Relaxed structures: Ag4SeF2

The crystal structure of Ag4SeF2 was changed from I4/mmm to P2/m or P21/m. The composition was held, and the atoms and the lattice relaxed within each structure's symmetry.

Ag4SeF2 (I4/mmm), unstable to distortion according to a learned potential, relaxed in r2SCAN (VASP):
{"group": "I4/mmm", "cell": {"a": 4.968, "c": 11.755}, "sites": [["Ag", "4c", 0, 0.5, 0], ["Ag", "4e", 0, 0, 0.209], ["F", "4e", 0, 0, 0.3837], ["Se", "2a", 0, 0, 0]]}

Ag4SeF2 (I4/mmm), unstable to distortion according to a learned potential, relaxed in PBEsol (VASP):
{"group": "I4/mmm", "cell": {"a": 4.917, "c": 11.648}, "sites": [["Ag", "4c", 0, 0.5, 0], ["Ag", "4e", 0, 0, 0.2083], ["F", "4e", 0, 0, 0.3832], ["Se", "2a", 0, 0, 0]]}

Ag4SeF2 (I4/mmm), unstable to distortion according to a learned potential, relaxed in vdW-DF-cx (SIESTA):
{"group": "I4/mmm", "cell": {"a": 4.926, "c": 11.642}, "sites": [["Ag", "4c", 0, 0.5, 0], ["Ag", "4e", 0, 0, 0.2122], ["F", "4e", 0, 0, 0.3888], ["Se", "2a", 0, 0, 0]]}

Ag4SeF2 (P2/m), unstable to distortion according to a learned potential, relaxed in PBEsol (VASP):
{"group": "P2/m", "cell": {"a": 6.432, "b": 3.101, "c": 6.672, "beta": 108.98}, "sites": [["Ag", "2m", 0.1721, 0, 0.6945], ["Ag", "2n", 0.2101, 0.5, 0.3327], ["F", "2n", 0.4418, 0.5, 0.6887], ["Se", "1a", 0, 0, 0]]}

Ag4SeF2 (P2/m), unstable to distortion according to a learned potential, relaxed in vdW-DF-cx (SIESTA):
{"group": "P2/m", "cell": {"a": 6.436, "b": 3.115, "c": 6.704, "beta": 112.06}, "sites": [["Ag", "2m", 0.1875, 0, 0.7087], ["Ag", "2n", 0.2093, 0.5, 0.3528], ["F", "2n", 0.4626, 0.5, 0.7133], ["Se", "1a", 0, 0, 0]]}

Ag4SeF2 (P21/m), unstable to distortion according to a learned potential, relaxed in PBEsol (VASP):
{"group": "P2_1/m", "cell": {"a": 6.008, "b": 5.641, "c": 7.592, "beta": 112.96}, "sites": [["Ag", "2e", 0.1631, 0.75, 0.0933], ["Ag", "2e", 0.3255, 0.25, 0.1233], ["Ag", "4f", 0.2594, 0.5002, 0.6025], ["F", "2e", 0.4058, 0.75, 0.4062], ["F", "2e", 0.4374, 0.25, 0.8899], ["Se", "2e", 0.0192, 0.25, 0.2735]]}
